Relaxed structures: GaAlO3

Films of GaAlO3 with (0001) faces were cut to different thicknesses. Each has the bulk's composition, and bare surfaces. The in-plane lattice was held at the bulk's, and all atoms relaxed.

The (0001) surface of GaAlO3 (R-3), 4.4 Å film, relaxed in PBEsol (VASP):
10
Lattice="4.8864 0 0 -2.4432 4.2318 0 0 0 16.7364" pbc="T T F"
Ga 0 2.821 6.988
O 3.322 0.111 7.3
O 0.879 1.299 7.3
O 3.129 2.821 7.3
Al 0 0 8.368
Al 2.443 1.411 8.368
O 1.565 0.111 9.436
O 4.008 1.299 9.436
O 1.757 2.821 9.436
Ga 0 2.821 9.748

The (0001) surface of GaAlO3 (R-3), 8.8 Å film, relaxed in PBEsol (VASP):
20
Lattice="4.8864 0 0 -2.4432 4.2318 0 0 0 21.1562" pbc="T T F"
Ga 0 2.821 7.143
O 3.294 0.142 7.282
O 0.919 1.309 7.282
O 3.117 2.781 7.282
Al 0 0 8.174
Al 2.443 1.411 8.415
O 1.514 0.037 9.415
O 4.097 1.293 9.415
O 1.718 2.902 9.415
Ga 0 2.821 10.289
Ga 0 0 10.867
O 0.789 1.528 11.741
O -1.514 2.784 11.741
O 0.725 4.151 11.741
Al 2.443 1.411 12.742
Al 0 2.821 12.983
O 1.769 0.04 13.874
O 3.967 1.512 13.874
O 1.593 2.68 13.874
Ga 0 0 14.013

The (0001) surface of GaAlO3 (R-3), 13.3 Å film, relaxed in PBEsol (VASP):
30
Lattice="4.8864 0 0 -2.4432 4.2318 0 0 0 25.5761" pbc="T T F"
Ga 0 2.821 7.134
O 3.295 0.14 7.282
O 0.917 1.309 7.282
O 3.118 2.784 7.282
Al 0 0 8.183
Al 2.443 1.411 8.409
O 1.512 0.044 9.417
O 4.092 1.288 9.417
O 1.725 2.9 9.417
Ga 0 2.821 10.268
Ga 0 0 10.899
O 0.777 1.551 11.722
O -1.489 2.784 11.722
O 0.712 4.129 11.722
Al 2.443 1.411 12.564
Al 0 2.821 13.012
O 1.731 0.103 13.854
O 3.932 1.448 13.854
O 1.667 2.681 13.854
Ga 0 0 14.677
Ga 2.443 1.411 15.308
O 0.718 1.331 16.159
O -1.649 2.944 16.159
O 0.931 4.188 16.159
Al 0 2.821 17.168
Al 0 0 17.393
O -0.675 1.448 18.294
O 1.527 2.923 18.294
O -0.852 4.092 18.294
Ga 2.443 1.411 18.442

The (0001) surface of GaAlO3 (R-3), 17.7 Å film, relaxed in PBEsol (VASP):
40
Lattice="4.8864 0 0 -2.4432 4.2318 0 0 0 29.996" pbc="T T F"
Ga 0 2.821 7.133
O 3.295 0.14 7.281
O 0.917 1.309 7.281
O 3.118 2.784 7.281
Al 0 0 8.182
Al 2.443 1.411 8.408
O 1.512 0.044 9.415
O 4.093 1.288 9.415
O 1.725 2.9 9.415
Ga 0 2.821 10.267
Ga 0 0 10.898
O 0.777 1.549 11.722
O -1.49 2.784 11.722
O 0.713 4.13 11.722
Al 2.443 1.411 12.573
Al 0 2.821 13.004
O 1.738 0.101 13.856
O 3.93 1.455 13.856
O 1.662 2.676 13.856
Ga 0 0 14.656
Ga 2.443 1.411 15.34
O 0.705 1.309 16.14
O -1.662 2.966 16.14
O 0.957 4.188 16.14
Al 0 2.821 16.992
Al 0 0 17.423
O -0.713 1.512 18.274
O 1.49 2.858 18.274
O -0.777 4.093 18.274
Ga 2.443 1.411 19.098
Ga 0 2.821 19.729
O 3.237 0.123 20.581
O 0.931 1.367 20.581
O 3.161 2.742 20.581
Al 0 0 21.588
Al 2.443 1.411 21.814
O 1.526 0.102 22.715
O 4.035 1.271 22.715
O 1.768 2.859 22.715
Ga 0 2.821 22.863
